Relaxed structures: Sc2InN3

Biaxial strain was applied to Sc2InN3 in the (001) plane. Positive strain is tensile. Indices refer to the conventional cell of the ordered crystal (C2/m). On the cubic axes of the simpler crystal in which In and Sc aren't told apart, (001) is of the type {311}. The atoms and the rest of the lattice relaxed, so that the only stress is the imposed one.

Sc2InN3 (C2/m), relaxed in LDA (GPAW):
{"group": "C2/m", "cell": {"a": 10.502, "b": 3.175, "c": 9.01, "beta": 115.71}, "sites": [["In", "4i", 0.1684, 0.5, 0.0885], ["N", "2a", 0, 0, 0], ["N", "2c", 0, 0, 0.5], ["N", "4i", 0.1597, 0.5, 0.8244], ["N", "4i", 0.1662, 0.5, 0.3417], ["Sc", "4i", 0.0005, 0, 0.7483], ["Sc", "4i", 0.1661, 0.5, 0.5808]]}

Sc2InN3 (C2/m), -0.8% biaxial strain in the (001) plane, relaxed in LDA (GPAW):
{"group": "C2/m", "cell": {"a": 10.418, "b": 3.15, "c": 9.043, "beta": 115.48}, "sites": [["In", "4i", 0.1687, 0.5, 0.0888], ["N", "2a", 0, 0, 0], ["N", "2c", 0, 0, 0.5], ["N", "4i", 0.1599, 0.5, 0.824], ["N", "4i", 0.1661, 0.5, 0.3419], ["Sc", "4i", 0.0002, 0, 0.748], ["Sc", "4i", 0.166, 0.5, 0.5806]]}

Sc2InN3 (C2/m), +0.8% biaxial strain in the (001) plane, relaxed in LDA (GPAW):
{"group": "C2/m", "cell": {"a": 10.586, "b": 3.201, "c": 8.976, "beta": 115.91}, "sites": [["In", "4i", 0.1682, 0.5, 0.0881], ["N", "2a", 0, 0, 0], ["N", "2c", 0, 0, 0.5], ["N", "4i", 0.1595, 0.5, 0.8248], ["N", "4i", 0.1663, 0.5, 0.3414], ["Sc", "4i", 0.0007, 0, 0.7486], ["Sc", "4i", 0.1663, 0.5, 0.581]]}

Sc2InN3 (C2/m), +1.6% biaxial strain in the (001) plane, relaxed in LDA (GPAW):
{"group": "C2/m", "cell": {"a": 10.67, "b": 3.226, "c": 8.942, "beta": 116.09}, "sites": [["In", "4i", 0.1679, 0.5, 0.0878], ["N", "2a", 0, 0, 0], ["N", "2c", 0, 0, 0.5], ["N", "4i", 0.1593, 0.5, 0.8251], ["N", "4i", 0.1664, 0.5, 0.3412], ["Sc", "4i", 0.0011, 0, 0.7489], ["Sc", "4i", 0.1664, 0.5, 0.5812]]}

Sc2InN3 (C2/m), +1.6% biaxial strain in the (001) plane, other dimensions held, relaxed in LDA (GPAW):
{"group": "C2/m", "cell": {"a": 10.67, "b": 3.226, "c": 9.037, "beta": 116.07}, "sites": [["In", "4i", 0.168, 0.5, 0.0881], ["N", "2a", 0, 0, 0], ["N", "2c", 0, 0, 0.5], ["N", "4i", 0.1596, 0.5, 0.8246], ["N", "4i", 0.1662, 0.5, 0.3415], ["Sc", "4i", 0.0011, 0, 0.7485], ["Sc", "4i", 0.1664, 0.5, 0.5808]]}
